Relaxed structures: Ba2Pd4PAs3

Biaxial strain was applied to Ba2Pd4PAs3 in the (110) plane. Positive strain is tensile. The atoms and the rest of the lattice relaxed, so that the only stress is the imposed one.

Ba2Pd4PAs3 (P4mm), -1% biaxial strain in the (110) plane, relaxed in PBE (VASP):
{"group": "Cmm2", "cell": {"a": 6.126, "b": 6.25, "c": 11.576}, "sites": [["As", "2b", 0, 0.5, 0.1302], ["As", "2b", 0, 0.5, 0.3632], ["As", "2b", 0, 0.5, 0.6368], ["Ba", "2a", 0, 0, 0.5002], ["Ba", "2a", 0, 0, 0.9985], ["P", "2b", 0, 0.5, 0.8555], ["Pd", "4c", 0.25, 0.25, 0.2479], ["Pd", "4c", 0.25, 0.25, 0.7599]]}

Ba2Pd4PAs3 (P4mm), +1% biaxial strain in the (110) plane, relaxed in PBE (VASP):
{"group": "Cmm2", "cell": {"a": 6.113, "b": 6.25, "c": 11.81}, "sites": [["As", "2b", 0, 0.5, 0.3615], ["As", "2b", 0, 0.5, 0.6379], ["As", "2b", 0, 0.5, 0.8673], ["Ba", "2a", 0, 0, 0.0021], ["Ba", "2a", 0, 0, 0.5001], ["P", "2b", 0, 0.5, 0.1467], ["Pd", "4c", 0.25, 0.25, 0.2403], ["Pd", "4c", 0.25, 0.25, 0.7519]]}

Ba2Pd4PAs3 (P4mm), +2% biaxial strain in the (110) plane, relaxed in PBE (VASP):
{"group": "Cmm2", "cell": {"a": 6.038, "b": 6.312, "c": 11.927}, "sites": [["As", "2b", 0, 0.5, 0.3607], ["As", "2b", 0, 0.5, 0.6384], ["As", "2b", 0, 0.5, 0.8663], ["Ba", "2a", 0, 0, 0.0026], ["Ba", "2a", 0, 0, 0.5002], ["P", "2b", 0, 0.5, 0.1473], ["Pd", "4c", 0.25, 0.25, 0.2403], ["Pd", "4c", 0.25, 0.25, 0.7519]]}

Ba2Pd4PAs3 (P4mm), +2% biaxial strain in the (110) plane, other dimensions held, relaxed in PBE (VASP):
{"group": "Cmm2", "cell": {"a": 6.188, "b": 6.312, "c": 11.927}, "sites": [["As", "2b", 0, 0.5, 0.3595], ["As", "2b", 0, 0.5, 0.6399], ["As", "2b", 0, 0.5, 0.8649], ["Ba", "2a", 0, 0, 0.0018], ["Ba", "2a", 0, 0, 0.5011], ["P", "2b", 0, 0.5, 0.149], ["Pd", "4c", 0.25, 0.25, 0.24], ["Pd", "4c", 0.25, 0.25, 0.7519]]}
